Relaxed structures from a DFT study of SiGe (F-43m) with Al on 6.25% of the Si sites (1.5×10²¹ cm⁻³); ordered alloy, periodic array of neutral dopants, at the undoped r2SCAN lattice

They can include metastable forms, forms that only their symmetry keeps from distorting, and reference structures, such as a clean host or a free molecule. Many lattices were held, and may come from another functional.

A doped cell (AlGe16Si15), relaxed in r2SCAN on the undoped crystal's lattice:
{"group": "I-43m", "cell": {"a": 11.094}, "sites": [["Al", "2a", 0, 0, 0], ["Ge", "8c", 0.1271, 0.1271, 0.8729], ["Ge", "24g", 0.1242, 0.1242, 0.3745], ["Si", "6b", 0, 0, 0.5], ["Si", "24g", 0.0015, 0.2508, 0.7492]]}
